Tetragonal NaLaZr2O6 from first principles

This crystal was built from NaLaTi2O6 (I-42m; itself made from SrTiO3 by substitution) by replacing Ti by Zr.

How was it computed?
PBEsol: plane-wave DFT (GPAW), gave the structure
MACE-MPA-0: machine-learned potential, relaxed for itself

Computing times, on virtual CPUs of a shared server
Method | k-points | One run
PBEsol (GPAW) | 7×7×7 | 19 min on 4 CPUs
MACE-MPA-0 | n/a | under 1 s on 1 CPU
One run is the wall time to compute the 10-atom cell from scratch, at fixed geometry with those k-points, plus any analysis of its bands, orbitals and charges, which differs between methods.

A machine-learned potential finds that this structure, once disturbed, distorts and gains at least 30 meV per atom.

What does the calculation predict?
Method | Band gap (eV) | Formation energy (eV/atom) | Volume per atom (Å³)
PBEsol | 3.72 | −3.240 | 13.32
MACE-MPA-0 | n/a | −3.273 | 13.95

In PBEsol the gap is indirect; the valence edge is mainly O p; the conduction edge is mainly Zr d.

What is known of its stability?
At 0 K, MACE-MPA-0 finds it unstable, with imaginary vibration at the zone centre (down to 132i cm⁻¹).

Where are the atoms?
{"space_group": "I-42m (No. 121)", "abc_angstrom": [5.661, 5.661, 8.31], "angles": [90, 90, 90], "sites": [["O", "8i", 0.318, 0.318, 0.2334], ["O", "4c", 0, 0.5, 0], ["Na", "2a", 0, 0, 0], ["Zr", "4d", 0, 0.5, 0.25], ["La", "2b", 0, 0, 0.5]]}

La has 8 O at 2.43 to 2.83 Å.